Relaxed structures: Ga7AlAs8

In Ga7AlAs8, one Ga atom in 14 (site 3 of 3) was replaced by Si, Ti or In. All runs used one cell of 32 atoms, in which the atoms and the lattice relaxed.

Ga7AlAs8 (R3), relaxed in r2SCAN:
{"group": "R3", "cell": {"a": 9.851, "c": 12.052}, "sites": [["Al", "3a", 0, 0, 0.8432], ["As", "3a", 0, 0, 0.3569], ["As", "3a", 0, 0, 0.6431], ["As", "9b", 0.024, 0.7619, 0.1189], ["As", "9b", 0.0951, 0.4053, 0.5476], ["Ga", "3a", 0, 0, 0.157], ["Ga", "9b", 0.0432, 0.7719, 0.6142], ["Ga", "9b", 0.1047, 0.3955, 0.0527]]}

Ga7AlAs8 (R3), relaxed in PBEsol:
{"group": "R3", "cell": {"a": 9.805, "c": 11.987}, "sites": [["Al", "3a", 0, 0, 0.8436], ["As", "3a", 0, 0, 0.3587], ["As", "3a", 0, 0, 0.6411], ["As", "9b", 0.0211, 0.7603, 0.1195], ["As", "9b", 0.0932, 0.4064, 0.5469], ["Ga", "3a", 0, 0, 0.1567], ["Ga", "9b", 0.0436, 0.7723, 0.6141], ["Ga", "9b", 0.1052, 0.3956, 0.0527]]}

Ga7AlAs8 (R3), relaxed in r2SCAN+D3(BJ):
{"group": "R3", "cell": {"a": 9.791, "c": 11.978}, "sites": [["Al", "3a", 0, 0, 0.8437], ["As", "3a", 0, 0, 0.3571], ["As", "3a", 0, 0, 0.6429], ["As", "9b", 0.0238, 0.7618, 0.1189], ["As", "9b", 0.0949, 0.4054, 0.5476], ["Ga", "3a", 0, 0, 0.1564], ["Ga", "9b", 0.0424, 0.7715, 0.6144], ["Ga", "9b", 0.1044, 0.396, 0.0525]]}

Ga7AlAs8 (R3), relaxed in HSE06:
{"group": "R3", "cell": {"a": 9.844, "c": 12.049}, "sites": [["Al", "3a", 0, 0, 0.8419], ["As", "3a", 0, 0, 0.3586], ["As", "3a", 0, 0, 0.642], ["As", "9b", 0.0217, 0.7607, 0.1194], ["As", "9b", 0.0939, 0.4066, 0.5469], ["Ga", "3a", 0, 0, 0.1586], ["Ga", "9b", 0.0454, 0.773, 0.6136], ["Ga", "9b", 0.1058, 0.3945, 0.053]]}

Si substituting for Ga (site 3 of 3) in Ga7AlAs8 (R3), 1 in 14, spin-polarized, relaxed in r2SCAN:
{"group": "R3", "cell": {"a": 9.875, "c": 23.862}, "sites": [["Al", "3a", 0, 0, 0.4302], ["Al", "3a", 0, 0, 0.9199], ["As", "3a", 0, 0, 0.1807], ["As", "3a", 0, 0, 0.3276], ["As", "3a", 0, 0, 0.6683], ["As", "3a", 0, 0, 0.8188], ["As", "9b", 0.0245, 0.7597, 0.44], ["As", "9b", 0.0255, 0.765, 0.9401], ["As", "9b", 0.096, 0.4036, 0.2277], ["As", "9b", 0.0963, 0.405, 0.7269], ["Ga", "3a", 0, 0, 0.0798], ["Ga", "9b", 0.0406, 0.77, 0.1929], ["Ga", "9b", 0.0449, 0.7746, 0.6911], ["Ga", "9b", 0.1046, 0.3949, 0.4743], ["Ga", "9b", 0.1095, 0.3988, 0.9761], ["Si", "3a", 0, 0, 0.5677]]}

Si substituting for Ga (site 3 of 3) in Ga7AlAs8 (R3), 1 in 14, spin-polarized, relaxed in PBEsol:
{"group": "R3", "cell": {"a": 9.831, "c": 23.703}, "sites": [["Al", "3a", 0, 0, 0.4335], ["Al", "3a", 0, 0, 0.9188], ["As", "3a", 0, 0, 0.1826], ["As", "3a", 0, 0, 0.3293], ["As", "3a", 0, 0, 0.6672], ["As", "3a", 0, 0, 0.8163], ["As", "9b", 0.0216, 0.7572, 0.4393], ["As", "9b", 0.023, 0.7639, 0.9395], ["As", "9b", 0.0945, 0.405, 0.2283], ["As", "9b", 0.0952, 0.4069, 0.7275], ["Ga", "3a", 0, 0, 0.0805], ["Ga", "9b", 0.0411, 0.7703, 0.1928], ["Ga", "9b", 0.0462, 0.7766, 0.6907], ["Ga", "9b", 0.1048, 0.3943, 0.4744], ["Ga", "9b", 0.111, 0.3994, 0.9765], ["Si", "3a", 0, 0, 0.5652]]}

Si substituting for Ga (site 3 of 3) in Ga7AlAs8 (R3), 1 in 14, spin-polarized, relaxed in r2SCAN+D3(BJ):
{"group": "R3", "cell": {"a": 9.816, "c": 23.705}, "sites": [["Al", "3a", 0, 0, 0.4314], ["Al", "3a", 0, 0, 0.92], ["As", "3a", 0, 0, 0.1809], ["As", "3a", 0, 0, 0.3281], ["As", "3a", 0, 0, 0.668], ["As", "3a", 0, 0, 0.8184], ["As", "9b", 0.0243, 0.7593, 0.4399], ["As", "9b", 0.0254, 0.765, 0.94], ["As", "9b", 0.0959, 0.4036, 0.2277], ["As", "9b", 0.0963, 0.4051, 0.7269], ["Ga", "3a", 0, 0, 0.0795], ["Ga", "9b", 0.0397, 0.7695, 0.1927], ["Ga", "9b", 0.0442, 0.7746, 0.691], ["Ga", "9b", 0.1043, 0.3952, 0.4744], ["Ga", "9b", 0.1094, 0.3994, 0.9763], ["Si", "3a", 0, 0, 0.5668]]}

Ti substituting for Ga (site 3 of 3) in Ga7AlAs8 (R3), 1 in 14, spin-polarized, relaxed in r2SCAN:
{"group": "R3", "cell": {"a": 9.899, "c": 23.964}, "sites": [["Al", "3a", 0, 0, 0.4226], ["Al", "3a", 0, 0, 0.9213], ["As", "3a", 0, 0, 0.1793], ["As", "3a", 0, 0, 0.3222], ["As", "3a", 0, 0, 0.672], ["As", "3a", 0, 0, 0.8207], ["As", "9b", 0.0203, 0.7608, 0.9408], ["As", "9b", 0.0275, 0.7637, 0.4412], ["As", "9b", 0.0884, 0.3988, 0.2276], ["As", "9b", 0.095, 0.4048, 0.7264], ["Ga", "3a", 0, 0, 0.0786], ["Ga", "9b", 0.0431, 0.7708, 0.1936], ["Ga", "9b", 0.0436, 0.7753, 0.6927], ["Ga", "9b", 0.1035, 0.3984, 0.4748], ["Ga", "9b", 0.1107, 0.3957, 0.9744], ["Ti", "3a", 0, 0, 0.5686]]}

Ti substituting for Ga (site 3 of 3) in Ga7AlAs8 (R3), 1 in 14, spin-polarized, relaxed in PBEsol:
{"group": "R3", "cell": {"a": 9.85, "c": 23.739}, "sites": [["Al", "3a", 0, 0, 0.4239], ["Al", "3a", 0, 0, 0.9201], ["As", "3a", 0, 0, 0.1812], ["As", "3a", 0, 0, 0.3219], ["As", "3a", 0, 0, 0.6642], ["As", "3a", 0, 0, 0.8178], ["As", "9b", 0.0175, 0.7602, 0.9408], ["As", "9b", 0.0263, 0.7622, 0.4413], ["As", "9b", 0.0883, 0.402, 0.2296], ["As", "9b", 0.0945, 0.406, 0.7276], ["Ga", "3a", 0, 0, 0.079], ["Ga", "9b", 0.0432, 0.7791, 0.6923], ["Ga", "9b", 0.0432, 0.7705, 0.1943], ["Ga", "9b", 0.1022, 0.3982, 0.4761], ["Ga", "9b", 0.1117, 0.3952, 0.9756], ["Ti", "3a", 0, 0, 0.5588]]}

Ti substituting for Ga (site 3 of 3) in Ga7AlAs8 (R3), 1 in 14, spin-polarized, relaxed in r2SCAN+D3(BJ):
{"group": "R3", "cell": {"a": 9.84, "c": 23.804}, "sites": [["Al", "3a", 0, 0, 0.4231], ["Al", "3a", 0, 0, 0.9214], ["As", "3a", 0, 0, 0.1796], ["As", "3a", 0, 0, 0.3224], ["As", "3a", 0, 0, 0.6704], ["As", "3a", 0, 0, 0.8203], ["As", "9b", 0.0198, 0.7605, 0.9409], ["As", "9b", 0.0277, 0.7636, 0.4414], ["As", "9b", 0.0878, 0.3982, 0.2279], ["As", "9b", 0.0953, 0.405, 0.7265], ["Ga", "3a", 0, 0, 0.0785], ["Ga", "9b", 0.0422, 0.7704, 0.1937], ["Ga", "9b", 0.0425, 0.7757, 0.6926], ["Ga", "9b", 0.1028, 0.399, 0.475], ["Ga", "9b", 0.1109, 0.3959, 0.9748], ["Ti", "3a", 0, 0, 0.5662]]}

In substituting for Ga (site 3 of 3) in Ga7AlAs8 (R3), 1 in 14, relaxed in r2SCAN:
{"group": "R3", "cell": {"a": 9.904, "c": 24.17}, "sites": [["Al", "3a", 0, 0, 0.4221], ["Al", "3a", 0, 0, 0.9223], ["As", "3a", 0, 0, 0.1781], ["As", "3a", 0, 0, 0.3223], ["As", "3a", 0, 0, 0.6831], ["As", "3a", 0, 0, 0.8223], ["As", "9b", 0.0192, 0.7585, 0.9405], ["As", "9b", 0.0254, 0.7633, 0.4411], ["As", "9b", 0.0834, 0.3901, 0.225], ["As", "9b", 0.0958, 0.4052, 0.7255], ["Ga", "3a", 0, 0, 0.0783], ["Ga", "9b", 0.0411, 0.7717, 0.1927], ["Ga", "9b", 0.0427, 0.7722, 0.6936], ["Ga", "9b", 0.1055, 0.3988, 0.4728], ["Ga", "9b", 0.1107, 0.3951, 0.974], ["In", "3a", 0, 0, 0.5758]]}

In substituting for Ga (site 3 of 3) in Ga7AlAs8 (R3), 1 in 14, relaxed in PBEsol:
{"group": "R3", "cell": {"a": 9.858, "c": 24.035}, "sites": [["Al", "3a", 0, 0, 0.4225], ["Al", "3a", 0, 0, 0.9226], ["As", "3a", 0, 0, 0.1793], ["As", "3a", 0, 0, 0.3215], ["As", "3a", 0, 0, 0.6842], ["As", "3a", 0, 0, 0.8214], ["As", "9b", 0.0154, 0.7564, 0.9401], ["As", "9b", 0.0225, 0.7614, 0.4407], ["As", "9b", 0.0818, 0.391, 0.2253], ["As", "9b", 0.0943, 0.4069, 0.7259], ["Ga", "3a", 0, 0, 0.0784], ["Ga", "9b", 0.0411, 0.7718, 0.1927], ["Ga", "9b", 0.0433, 0.7726, 0.6936], ["Ga", "9b", 0.1059, 0.3986, 0.4726], ["Ga", "9b", 0.1116, 0.3947, 0.974], ["In", "3a", 0, 0, 0.5759]]}

In substituting for Ga (site 3 of 3) in Ga7AlAs8 (R3), 1 in 14, relaxed in r2SCAN+D3(BJ):
{"group": "R3", "cell": {"a": 9.845, "c": 24.023}, "sites": [["Al", "3a", 0, 0, 0.4223], ["Al", "3a", 0, 0, 0.9226], ["As", "3a", 0, 0, 0.1782], ["As", "3a", 0, 0, 0.3222], ["As", "3a", 0, 0, 0.6832], ["As", "3a", 0, 0, 0.8223], ["As", "9b", 0.0187, 0.7583, 0.9405], ["As", "9b", 0.0252, 0.7631, 0.441], ["As", "9b", 0.0832, 0.39, 0.225], ["As", "9b", 0.0957, 0.4054, 0.7256], ["Ga", "3a", 0, 0, 0.0781], ["Ga", "9b", 0.0403, 0.7714, 0.1926], ["Ga", "9b", 0.0421, 0.7719, 0.6935], ["Ga", "9b", 0.1052, 0.3991, 0.4728], ["Ga", "9b", 0.1105, 0.3953, 0.9741], ["In", "3a", 0, 0, 0.5756]]}

In substituting for Ga (site 3 of 3) in Ga7AlAs8 (R3), 1 in 14, relaxed in HSE06:
{"group": "R3", "cell": {"a": 9.891, "c": 24.204}, "sites": [["Al", "3a", 0, 0, 0.4213], ["Al", "3a", 0, 0, 0.9216], ["As", "3a", 0, 0, 0.1789], ["As", "3a", 0, 0, 0.3218], ["As", "3a", 0, 0, 0.6838], ["As", "3a", 0, 0, 0.822], ["As", "9b", 0.0168, 0.7574, 0.9403], ["As", "9b", 0.0229, 0.762, 0.4407], ["As", "9b", 0.0825, 0.3916, 0.2252], ["As", "9b", 0.0944, 0.4063, 0.7257], ["Ga", "3a", 0, 0, 0.0793], ["Ga", "9b", 0.0427, 0.7723, 0.1929], ["Ga", "9b", 0.0445, 0.7728, 0.6938], ["Ga", "9b", 0.1063, 0.3978, 0.4725], ["Ga", "9b", 0.1113, 0.3942, 0.9737], ["In", "3a", 0, 0, 0.577]]}
